Relaxed structures: La4Sn2O

Films of La4Sn2O with (100) faces were cut to different thicknesses. Each has the bulk's composition, and bare surfaces. Indices refer to the conventional cell of the ordered crystal (I4/mmm). The in-plane lattice was held at the bulk's, and all atoms relaxed.

La4Sn2O (I4/mmm), relaxed in r2SCAN+D3(BJ)-ATM:
{"group": "I4/mmm", "cell": {"a": 4.855, "c": 17.555}, "sites": [["La", "4c", 0, 0.5, 0], ["La", "4e", 0, 0, 0.1752], ["O", "2a", 0, 0, 0], ["Sn", "4e", 0, 0, 0.3613]]}

The (100) surface of La4Sn2O (I4/mmm), 4.8 Å film, relaxed in r2SCAN:
14
Lattice="4.8682 0 0 0 17.6743 0 0 0 15.412" pbc="T T F"
La 0 8.837 5.964
La 2.434 5.544 6.519
O 2.434 8.837 6.503
La 2.434 12.13 6.519
La 0 0 6.656
Sn 2.434 2.319 7.051
Sn 2.434 15.355 7.051
Sn 0 6.518 8.361
Sn 0 11.156 8.361
La 2.434 8.837 8.756
O 0 0 8.909
La 0 3.293 8.893
La 0 14.381 8.893
La 2.434 0 9.448

The (100) surface of La4Sn2O (I4/mmm), 4.8 Å film, relaxed in PBEsol:
14
Lattice="4.8246 0 0 0 17.193 0 0 0 15.412" pbc="T T F"
La 0 8.597 6.203
La 0 0 6.445
La 2.412 5.511 6.669
O 2.412 8.597 6.697
La 2.412 11.682 6.669
Sn 2.412 2.273 6.855
Sn 2.412 14.92 6.855
Sn 0 6.323 8.557
Sn 0 10.87 8.557
O 0 0 8.715
La 0 3.086 8.743
La 0 14.107 8.743
La 2.412 8.597 8.967
La 2.412 0 9.209

The (100) surface of La4Sn2O (I4/mmm), 4.8 Å film, relaxed in r2SCAN+D3(BJ)-ATM:
14
Lattice="4.8536 0 0 0 17.5771 0 0 0 15.412" pbc="T T F"
La 0 8.789 5.963
La 2.427 5.531 6.511
O 2.427 8.789 6.51
La 2.427 12.046 6.511
La 0 0 6.639
Sn 2.427 2.311 7.037
Sn 2.427 15.266 7.037
Sn 0 6.478 8.375
Sn 0 11.1 8.375
La 2.427 8.789 8.773
O 0 0 8.902
La 0 3.258 8.901
La 0 14.32 8.901
La 2.427 0 9.449

The (100) surface of La4Sn2O (I4/mmm), 7.2 Å film, relaxed in r2SCAN:
21
Lattice="4.8682 0 0 0 17.6743 0 0 0 17.824" pbc="T T F"
La 0 8.837 6.189
La 0 0 6.278
O 2.434 8.837 6.514
Sn 2.434 2.366 6.592
Sn 2.434 15.308 6.592
La 2.434 5.573 6.8
La 2.434 12.101 6.8
O 0 0 8.912
La 2.434 0 8.912
La 0 3.006 8.912
Sn 0 6.501 8.912
La 2.434 8.837 8.912
Sn 0 11.173 8.912
La 0 14.668 8.912
La 2.434 5.573 11.024
La 2.434 12.101 11.024
Sn 2.434 2.366 11.232
Sn 2.434 15.308 11.232
O 2.434 8.837 11.31
La 0 0 11.546
La 0 8.837 11.635

The (100) surface of La4Sn2O (I4/mmm), 7.2 Å film, relaxed in PBEsol:
21
Lattice="4.8246 0 0 0 17.193 0 0 0 17.824" pbc="T T F"
La 0 8.597 6.303
La 0 0 6.384
O 2.412 8.597 6.437
Sn 2.412 2.357 6.646
Sn 2.412 14.836 6.646
La 2.412 5.563 6.843
La 2.412 11.63 6.843
O 0 0 8.912
La 2.412 0 8.912
La 0 2.984 8.912
Sn 0 6.357 8.912
La 2.412 8.597 8.912
Sn 0 10.836 8.912
La 0 14.209 8.912
La 2.412 5.563 10.981
La 2.412 11.63 10.981
Sn 2.412 2.357 11.178
Sn 2.412 14.836 11.178
La 0 0 11.44
O 2.412 8.597 11.387
La 0 8.597 11.521

The (100) surface of La4Sn2O (I4/mmm), 7.2 Å film, relaxed in r2SCAN+D3(BJ)-ATM:
21
Lattice="4.8536 0 0 0 17.5771 0 0 0 17.824" pbc="T T F"
La 0 8.789 6.162
La 0 0 6.274
O 2.427 8.789 6.51
Sn 2.427 2.365 6.596
Sn 2.427 15.212 6.596
La 2.427 5.571 6.779
La 2.427 12.006 6.779
O 0 0 8.912
La 2.427 0 8.912
La 0 2.993 8.912
Sn 0 6.463 8.912
La 2.427 8.789 8.912
Sn 0 11.114 8.912
La 0 14.584 8.912
La 2.427 5.571 11.045
La 2.427 12.006 11.045
Sn 2.427 2.365 11.228
Sn 2.427 15.212 11.228
O 2.427 8.789 11.314
La 0 0 11.55
La 0 8.789 11.662

The (100) surface of La4Sn2O (I4/mmm), 9.6 Å film, relaxed in r2SCAN:
28
Lattice="4.8682 0 0 0 17.6743 0 0 0 20.2361" pbc="T T F"
La 0 8.837 6.023
O 2.434 8.837 6.353
La 0 0 6.503
La 2.434 5.503 6.673
La 2.434 12.171 6.673
Sn 2.434 2.335 6.876
Sn 2.434 15.339 6.876
Sn 0 6.417 8.638
Sn 0 11.257 8.638
La 2.434 8.837 8.691
O 0 0 8.985
La 2.434 0 9.118
La 0 3.054 9.117
La 0 14.62 9.117
La 2.434 5.783 11.119
La 0 8.837 11.118
La 2.434 11.891 11.119
O 2.434 8.837 11.251
La 0 0 11.545
Sn 2.434 2.42 11.598
Sn 2.434 15.254 11.598
Sn 0 6.502 13.36
Sn 0 11.172 13.36
La 0 3.334 13.563
La 0 14.341 13.563
La 2.434 8.837 13.733
O 0 0 13.884
La 2.434 0 14.213

The (100) surface of La4Sn2O (I4/mmm), 9.6 Å film, relaxed in PBEsol:
28
Lattice="4.8246 0 0 0 17.193 0 0 0 20.2361" pbc="T T F"
La 0 8.597 6.281
La 0 0 6.448
O 2.412 8.597 6.46
Sn 2.412 2.339 6.801
La 2.412 5.495 6.794
La 2.412 11.698 6.794
Sn 2.412 14.854 6.801
Sn 0 6.261 8.773
Sn 0 10.932 8.773
O 0 0 8.853
La 2.412 8.597 8.875
La 2.412 0 8.986
La 0 2.961 9.056
La 0 14.232 9.056
La 2.412 5.635 11.18
La 0 8.597 11.25
La 2.412 11.558 11.18
La 0 0 11.362
O 2.412 8.597 11.383
Sn 2.412 2.335 11.463
Sn 2.412 14.858 11.463
La 0 3.102 13.443
Sn 0 6.258 13.435
Sn 0 10.935 13.435
La 0 14.091 13.443
O 0 0 13.776
La 2.412 8.597 13.788
La 2.412 0 13.955

The (100) surface of La4Sn2O (I4/mmm), 9.6 Å film, relaxed in r2SCAN+D3(BJ)-ATM:
28
Lattice="4.8536 0 0 0 17.5771 0 0 0 20.2361" pbc="T T F"
La 0 8.789 6.03
O 2.427 8.789 6.36
La 0 0 6.496
La 2.427 5.488 6.67
La 2.427 12.089 6.67
Sn 2.427 2.33 6.873
Sn 2.427 15.248 6.873
Sn 0 6.382 8.649
Sn 0 11.195 8.649
La 2.427 8.789 8.704
O 0 0 8.977
La 2.427 0 9.11
La 0 3.039 9.119
La 0 14.539 9.119
La 2.427 5.75 11.117
La 0 8.789 11.126
La 2.427 11.827 11.117
O 2.427 8.789 11.259
La 0 0 11.532
Sn 2.427 2.406 11.588
Sn 2.427 15.171 11.588
Sn 0 6.459 13.363
Sn 0 11.118 13.363
La 0 3.3 13.566
La 0 14.277 13.566
La 2.427 8.789 13.74
O 0 0 13.876
La 2.427 0 14.206

The (100) surface of La4Sn2O (I4/mmm), 12.1 Å film, relaxed in r2SCAN:
35
Lattice="4.8682 0 0 0 17.6743 0 0 0 22.6481" pbc="T T F"
La 0 8.837 6.154
La 0 0 6.321
O 2.434 8.837 6.427
Sn 2.434 2.408 6.675
La 2.434 5.595 6.745
La 2.434 12.079 6.745
Sn 2.434 15.266 6.675
O 0 0 8.785
Sn 0 6.445 8.846
La 2.434 8.837 8.835
Sn 0 11.229 8.846
La 2.434 0 8.877
La 0 3.091 8.976
La 0 14.583 8.976
La 0 0 11.324
Sn 2.434 2.476 11.324
La 2.434 5.864 11.324
La 0 8.837 11.324
O 2.434 8.837 11.324
La 2.434 11.81 11.324
Sn 2.434 15.198 11.324
La 0 3.091 13.672
La 0 14.583 13.672
La 2.434 0 13.771
Sn 0 6.445 13.802
La 2.434 8.837 13.813
Sn 0 11.229 13.802
O 0 0 13.864
La 2.434 5.595 15.903
La 2.434 12.079 15.903
Sn 2.434 2.408 15.973
Sn 2.434 15.266 15.973
O 2.434 8.837 16.222
La 0 0 16.327
La 0 8.837 16.494

The (100) surface of La4Sn2O (I4/mmm), 12.1 Å film, relaxed in PBEsol:
35
Lattice="4.8246 0 0 0 17.193 0 0 0 22.6481" pbc="T T F"
La 0 8.597 6.268
La 0 0 6.399
O 2.412 8.597 6.433
Sn 2.412 2.366 6.72
Sn 2.412 14.827 6.72
La 2.412 5.525 6.828
La 2.412 11.668 6.828
O 0 0 8.807
La 2.412 0 8.93
Sn 0 6.282 8.877
La 2.412 8.597 8.877
Sn 0 10.911 8.877
La 0 3.007 9
La 0 14.186 9
La 0 0 11.324
Sn 2.412 2.434 11.324
La 2.412 5.773 11.324
La 0 8.597 11.324
O 2.412 8.597 11.324
La 2.412 11.42 11.324
Sn 2.412 14.759 11.324
La 0 3.007 13.648
La 0 14.186 13.648
La 2.412 0 13.719
O 0 0 13.841
Sn 0 6.282 13.771
La 2.412 8.597 13.771
Sn 0 10.911 13.771
La 2.412 5.525 15.82
La 2.412 11.668 15.82
Sn 2.412 2.366 15.928
Sn 2.412 14.827 15.928
La 0 0 16.249
O 2.412 8.597 16.215
La 0 8.597 16.38

The (100) surface of La4Sn2O (I4/mmm), 12.1 Å film, relaxed in r2SCAN+D3(BJ)-ATM:
35
Lattice="4.8536 0 0 0 17.5771 0 0 0 22.6481" pbc="T T F"
La 0 8.789 6.156
La 0 0 6.324
O 2.427 8.789 6.427
Sn 2.427 2.398 6.682
La 2.427 5.576 6.749
La 2.427 12.001 6.749
Sn 2.427 15.179 6.682
O 0 0 8.789
La 2.427 8.789 8.841
La 2.427 0 8.886
Sn 0 6.41 8.853
Sn 0 11.167 8.853
La 0 3.075 8.985
La 0 14.502 8.985
La 0 0 11.324
Sn 2.427 2.468 11.324
La 2.427 5.837 11.324
La 0 8.789 11.324
O 2.427 8.789 11.324
La 2.427 11.74 11.324
Sn 2.427 15.109 11.324
La 0 3.075 13.663
La 0 14.502 13.663
La 2.427 0 13.762
Sn 0 6.41 13.795
La 2.427 8.789 13.807
Sn 0 11.167 13.795
O 0 0 13.859
La 2.427 5.576 15.899
La 2.427 12.001 15.899
Sn 2.427 2.398 15.966
Sn 2.427 15.179 15.966
O 2.427 8.789 16.221
La 0 0 16.325
La 0 8.789 16.492
